Relaxed structures: CaP2O4H4

One point defect at a time was put into CaP2O4H4: H vacancy (site 1 of 2); Ca vacancy. The perfect cell has 66 atoms. Its lattice was held, and the atoms relaxed.

CaP2O4H4 (C2/c), relaxed in r2SCAN+D3(BJ):
{"group": "C2/c", "cell": {"a": 14.869, "b": 5.667, "c": 6.513, "beta": 102.05}, "sites": [["Ca", "4e", 0, 0.169, 0.75], ["H", "8f", 0.1745, 0.2243, 0.4296], ["H", "8f", 0.2245, 0.3132, 0.1416], ["O", "8f", 0.0771, 0.1341, 0.1055], ["O", "8f", 0.1116, 0.4371, 0.7361], ["P", "8f", 0.1444, 0.3137, 0.2251]]}

CaP2O4H4 (C2/c), relaxed in rVV10:
{"group": "C2/c", "cell": {"a": 14.757, "b": 5.723, "c": 6.572, "beta": 101.41}, "sites": [["Ca", "4e", 0, 0.1693, 0.25], ["H", "8f", 0.1753, 0.2269, 0.9265], ["H", "8f", 0.2277, 0.3117, 0.638], ["O", "8f", 0.078, 0.1329, 0.6032], ["O", "8f", 0.113, 0.4351, 0.2303], ["P", "8f", 0.1461, 0.314, 0.7217]]}

A neutral H vacancy (site 1 of 2) in CaP2O4H4 (C2/c), 66-atom cell, spin-polarized, relaxed in r2SCAN+D3(BJ):
65
Lattice="1.3433 -5.6673 -6.3735 -6.0912 2.8337 -6.3546 8.7779 2.8337 -6.3923" pbc="T T T"
Ca 3.724 0.96 -17.529
O 2.363 -0.748 -16.607
O 4.388 0.752 -15.263
H -0.9 -1.044 -14.983
Ca 3.031 -0.957 -14.345
P 0.851 1.782 -14.188
H 6.984 -1.081 -13.659
O 1.685 0.76 -13.428
H 5.382 1.262 -13.191
H -0.121 -1.294 -12.284
O 3.694 -0.752 -12.082
O 3.696 4.889 -12.067
H 5.831 -1.774 -11.85
H -1.605 1.101 -11.835
O 4.02 -3.186 -11.254
P 4.526 -1.774 -11.321
P 4.531 3.869 -11.306
O -3.388 -0.344 -11.229
Ca 2.333 0.953 -11.162
O 4.026 2.458 -11.238
O 0.662 -3.19 -11.073
O 8.137 -0.351 -11.076
O 0.674 2.491 -11.069
P 0.122 -1.791 -10.987
P 7.631 1.06 -11.005
P 0.178 3.906 -10.995
H 6.327 1.062 -10.475
H -1.157 -1.822 -10.402
O 0.966 -0.757 -10.252
H 4.695 -1.271 -10.017
H -2.754 1.591 -10.004
H 4.703 4.374 -10.003
H -0.665 -4.42 -9.105
H 6.769 -1.555 -9.137
H -0.693 1.29 -9.107
O 2.993 0.754 -8.896
H 5.146 1.744 -8.668
H -2.252 -1.064 -8.628
P 3.867 -3.873 -8.101
O 3.373 -2.449 -8.088
P -3.558 -1.065 -8.103
P 3.844 1.761 -8.134
O 3.358 3.179 -8.057
Ca 1.647 -0.95 -7.98
O -4.063 0.347 -8.034
O 0.006 -2.497 -7.878
O 7.453 0.359 -7.902
O 0.008 3.198 -7.874
P -0.493 -3.911 -7.804
P -0.515 1.793 -7.803
H 5.64 -1.049 -7.3
H -1.815 1.808 -7.266
O 0.352 -4.92 -7.04
O 0.315 0.763 -7.047
H 4.01 1.25 -6.832
H -1.313 -1.266 -5.915
H 6.095 1.58 -5.942
O 2.326 -0.761 -5.72
H -2.944 1.035 -5.447
P 3.183 -1.759 -4.951
Ca 1 0.967 -4.789
H 4.967 1.078 -4.101
O -0.31 -0.757 -3.847
O 1.71 0.762 -2.509
Ca 0.359 -0.964 -1.582

A neutral H vacancy (site 1 of 2) in CaP2O4H4 (C2/c), 66-atom cell, spin-polarized, relaxed in rVV10:
65
Lattice="1.3087 -5.7225 -6.4404 -6.0699 2.8613 -6.4501 8.6872 2.8613 -6.4308" pbc="T T T"
Ca 3.621 0.972 -17.714
O 2.265 -0.749 -16.768
O 4.307 0.757 -15.436
H -0.898 -1.063 -15.196
Ca 2.958 -0.968 -14.495
P 0.76 1.798 -14.318
H 6.817 -1.097 -13.778
O 1.614 0.763 -13.555
H 5.296 1.292 -13.342
H -0.159 -1.31 -12.416
O 3.644 -0.752 -12.218
O 3.622 4.94 -12.205
H 5.803 -1.79 -11.972
H -1.586 1.111 -12.003
P 4.482 -1.797 -11.452
O 3.971 -3.23 -11.414
O -3.38 -0.361 -11.405
O 3.996 2.474 -11.382
P 4.484 3.914 -11.439
Ca 2.284 0.966 -11.277
O 0.585 -3.229 -11.164
P 0.055 -1.803 -11.099
O 7.993 -0.369 -11.13
P 7.494 1.067 -11.078
O 0.604 2.503 -11.147
P 0.103 3.938 -11.092
H -1.242 -1.816 -10.524
H 6.177 1.083 -10.548
O 0.913 -0.756 -10.352
H -2.757 1.593 -10.153
H 4.628 -1.311 -10.126
H 4.636 4.417 -10.12
H -0.701 -4.447 -9.196
H 6.669 -1.564 -9.187
H -0.741 1.318 -9.192
O 2.957 0.754 -8.997
H -2.212 -1.083 -8.755
H 5.136 1.75 -8.761
P 3.839 -3.917 -8.192
O 3.35 -2.468 -8.193
P -3.533 -1.07 -8.233
O -4.033 0.366 -8.182
P 3.82 1.78 -8.23
O 3.337 3.221 -8.176
Ca 1.604 -0.961 -8.064
P -0.552 -3.945 -7.876
O -0.056 -2.508 -7.932
O 7.331 0.371 -7.925
P -0.573 1.814 -7.871
O -0.044 3.238 -7.926
H 5.518 -1.073 -7.327
H -1.886 1.826 -7.331
O 0.3 -4.975 -7.105
O 0.266 0.761 -7.112
H 3.966 1.278 -6.909
H -1.342 -1.295 -5.968
H 6.015 1.575 -5.962
O 2.3 -0.763 -5.793
H -2.888 1.075 -5.545
P 3.169 -1.781 -5.02
Ca 0.97 0.976 -4.841
H 4.857 1.091 -4.104
O -0.342 -0.758 -3.879
O 1.699 0.763 -2.542
Ca 0.345 -0.976 -1.6
